Crystal record: Ga2Sb2SeSTe4 (P2/m)

Ga2Sb2SeSTe4 was built from BiSbSeTe2 (P2/m; itself made from Sb2SeTe2 by substitution) by replacing 50% of the Se by S in an ordered pattern, then replacing Bi by Ga.

Structure relaxed by r2SCAN+D3(BJ) in our DFT code. Relaxed separately: the hybrid HSE06+D3(BJ) (our DFT code).

Computing times, on virtual CPUs of a shared AMD EPYC server
Method | k-points | One run
r2SCAN+D3(BJ) (our DFT code) | 4×7×3 | 55 s on 1 CPU
r2SCAN+D4 (VASP) | 4×7×3 | not given
MGGAC (VASP) | 4×7×3 | not given
HSE06+D3(BJ) (our DFT code) | 4×7×3 | 54 s on 4 CPUs
One run is the wall time to compute the 10-atom cell from scratch, at fixed geometry with those k-points, plus any analysis of its bands, orbitals and charges, which differs between methods.

A machine-learned potential finds that this structure, once disturbed, distorts and gains at least 30 meV per atom. The formation energy's elemental references include the S8 molecule. HSE06+D3(BJ) (our DFT code): In tests on layered crystals, this functional made a layer's own lattice about 1% too small, and put the layers about 3% too close. HSE06+D3(BJ) tends to make a metal's bands too wide and its moments too large, so a GGA is often nearer to measurement. The density of states is a broadened average over interpolated bands, and can be 20% or more from the value at the Fermi level itself.

data_Ga2Sb2SeSTe4
_symmetry_space_group_name_H-M 'P2/m'
_symmetry_Int_Tables_number 10
_cell_length_a 7.124
_cell_length_b 3.972
_cell_length_c 10.027
_cell_angle_alpha 90
_cell_angle_beta 102.29
_cell_angle_gamma 90
loop_
_atom_site_label
_atom_site_fract_x
_atom_site_fract_y
_atom_site_fract_z
S1 0.5 0 0.5
Se1 0 0.5 0.5
Sb1 0.5991 0.5 0.3327
Te1 0.7223 0 0.1547
Te2 0.2092 0.5 0.1742
Ga1 0.0836 0 0.3178

Property | Method and value
Formation energy (eV/atom) | r2SCAN+D3(BJ) gives −0.222, HSE06+D3(BJ) gives −0.232
Volume per atom (Å³) | r2SCAN+D3(BJ) gives 27.72, HSE06+D3(BJ) gives 25.73
Bulk modulus (GPa) | HSE06+D3(BJ) gives 43
Density of states at E_F (states/eV per atom) | r2SCAN+D3(BJ) gives 0.39, HSE06+D3(BJ) gives 0.31

It has no band gap in r2SCAN+D3(BJ). It has none in HSE06+D3(BJ) either. With 6×10×4 k-points in place of 4×7×3, r2SCAN+D3(BJ) gives a density of states at E_F of 0.35 states/eV per atom.

At 0 K, r2SCAN+D3(BJ) finds it unstable, with imaginary vibration at the zone centre (down to 90i cm⁻¹).